Tetragonal FeIr6Pd from first principles

This crystal was built from FeIr6Pt (P4/mmm; itself made from Ni3Fe by substitution) by replacing Pt by Pd.

The geometry is from PBE (VASP, 450 eV cutoff) under symmetry constraints. Values from the machine-learned potential MACE-MPA-0 follow a separate relaxation.

Computing times, on virtual CPUs of a shared server
Method | k-points | One run
PBE (VASP) | 10×10×5 | 2.9 min on 4 CPUs
MACE-MPA-0 | n/a | under 1 s on 1 CPU
One run is the wall time to compute the 8-atom cell from scratch, at fixed geometry with those k-points, plus any analysis of its bands, orbitals and charges, which differs between methods.

The density of states is a broadened average over interpolated bands, and can be 20% or more from the value at the Fermi level itself. Bulk FeIr6Pd was computed with parallel spins. At its relaxed geometry under PBE, one antiparallel start ends about 30 meV per magnetic atom higher, and no other order was tried.

Property | PBE | MACE-MPA-0
Formation energy (eV/atom) | 0.059 | 0.053
Spin moment per atom (μB) | 0.31 | n/a
Volume per atom (Å³) | 14.28 | 14.31
Bulk modulus (GPa) | n/a | 320
Density of states at E_F (states/eV per atom) | 1.35 | n/a

It has no band gap in PBE, and the states at the Fermi level are mainly Ir d.

At 0 K, MACE-MPA-0 finds no imaginary vibration in a supercell of 32 atoms. In PBE it is unstable against its elements.

Tetragonal, P4/mmm (No. 123), with a = 3.857 Å, c = 7.678 Å
Fe 1a (0, 0, 0)
Ir 1c (1/2, 1/2, 0), 4i (0, 1/2, 0.242), 1d (1/2, 1/2, 1/2)
Pd 1b (0, 0, 1/2)